Tetragonal Co2Ni3Al3 from first principles

This crystal was built from Co2Cu3Al3 (Pmmm; itself made from Cu by substitution) by replacing Cu by Ni.

Method
The geometry is from PBEsol (420 eV cutoff) under symmetry constraints. Values from the hybrid HSE06 and the machine-learned potential PET-OMat-S follow a separate relaxation.

Computing times, on virtual CPUs of a shared AMD EPYC server
Method | k-points | One run
PBEsol | 13×14×4 | 60 s on 1 CPU
r2SCAN | 13×14×4 | 65 s on 1 CPU
HSE06 | 11×11×3 | 43 s on 4 CPUs
PET-OMat-S | n/a | under 1 s on 1 CPU
PBEsol+DMFT (w2dynamics) | 12×12×4 | not given
One run is the wall time to compute the 8-atom cell from scratch, at fixed geometry with those k-points, plus any analysis of its bands, orbitals and charges, which differs between methods. DMFT's k-points and times are for primitive cells, which can have fewer atoms, and one run covers its bands and all the iterations of its loop.

The properties listed below are for a state with no moment on Co or Ni. HSE06 tends to make a metal's bands too wide and its moments too large, so a GGA is often nearer to measurement. The density of states is a broadened average over interpolated bands, and can be 20% or more from the value at the Fermi level itself.

Structure
data_Co2Ni3Al3
_symmetry_space_group_name_H-M 'P4/mmm'
_symmetry_Int_Tables_number 123
_cell_length_a 2.806
_cell_length_b 2.806
_cell_length_c 11.42
_cell_angle_alpha 90
_cell_angle_beta 90
_cell_angle_gamma 90
loop_
_atom_site_label
_atom_site_fract_x
_atom_site_fract_y
_atom_site_fract_z
Al1 0 0 0
Al2 0.5 0.5 0.3691
Co1 0 0 0.2514
Ni1 0.5 0.5 0.1232
Ni2 0 0 0.5

Stability
At 0 K, PBEsol finds no imaginary vibration at the zone centre, though PET-OMat-S finds it unstable, with imaginary vibration in a supercell of 32 atoms (down to 35i cm⁻¹).

Properties
Property | Method and value
Formation energy (eV/atom) | PBEsol gives −0.402, HSE06 gives −0.249, PET-OMat-S gives −0.397
Volume per atom (Å³) | PBEsol gives 11.24, HSE06 gives 11.24, PET-OMat-S gives 11.66
Bulk modulus (GPa) | PET-OMat-S gives 162
Density of states at E_F (states/eV per atom) | PBEsol gives 1.01, HSE06 gives 0.40
Highest phonon at Γ (cm⁻¹) | PBEsol gives 353, PET-OMat-S gives 329

It has no band gap in PBEsol, and the states at the Fermi level are mainly Co d and Ni d. It has none in HSE06 either. Dynamical mean-field theory (PBEsol+DMFT in w2dynamics; U = 7.3 eV and J = 0.88 eV on Co d; U = 8.5 eV and J = 0.93 eV on Ni d) describes the paramagnet at 600 K. Such results depend on U and J. The paramagnet is a Fermi liquid. It has a mass enhancement of 1.7 and no large unscreened d moment.